Computed properties of B5N2P2As (Imm2)

This crystal was modelled from Ga5N2P2As (Imm2; itself made from GaP by substitution) by replacing Ga by B.

Method
Structure relaxed by r2SCAN in our DFT code. Also run on that structure: the hybrid HSE06 (VASP). Relaxed separately: PBEsol (our DFT code).

Computing times, on virtual CPUs of a shared AMD EPYC server
Method | k-points | One run
r2SCAN (our DFT code) | 8×8×8 | 48 s on 1 CPU
PBEsol (our DFT code) | 8×8×8 | 31 s on 1 CPU
mBJ (VASP) | 8×8×8 | not given
r2SCANh (VASP) | 5×5×5 | not given
HSE06 (VASP) | 5×5×5 | not given
One run is the wall time to compute the 10-atom cell from scratch, at fixed geometry with those k-points, plus any analysis of its bands, orbitals and charges, which differs between methods.

The formation energy's elemental references include orthorhombic P. The hardness isn't simulated, but is estimated as 0.151 times the shear modulus, by Teter's empirical rule. In tests on known covalent crystals, that was typically within 20% of the measured hardness, and at times 50% off. It leaves out the hardening of real samples by alloying, dopants and other defects.

Structure
The crystal is orthorhombic (Imm2). Its primitive cell in fractional coordinates:
a, b, c = 3.012, 3.003, 10.758 Å; α, β, γ = 98.02°, 81.95°, 90°
N 0.2404 0.2596 0.5193
N 0.6631 0.8369 0.6737
P 0.8373 0.6627 0.3254
P 0.4474 0.0526 0.1052
B 0.0016 0.9984 0.9967
B 0.3921 0.6079 0.2158
B 0.7813 0.2187 0.4373
B 0.2019 0.7981 0.5962
B 0.6228 0.3772 0.7543
As 0.0619 0.4381 0.8762

Stability
At 0 K, r2SCAN finds no imaginary vibration at the zone centre.

Properties
Band gap (eV): r2SCAN gives 1.08, HSE06 gives 1.65, PBEsol gives 0.64
Formation energy (eV/atom): r2SCAN gives −0.239, PBEsol gives −0.250
Volume per atom (Å³): r2SCAN gives 9.54, PBEsol gives 9.44
Bulk modulus (GPa): PBEsol gives 210
Vickers hardness estimate (GPa): PBEsol gives 26.8

In r2SCAN the gap is direct; the valence edge is mainly B p, As p and P p. Local-orbital LDA in the program CP2K disagrees on the formation energy, giving −0.380 eV/atom.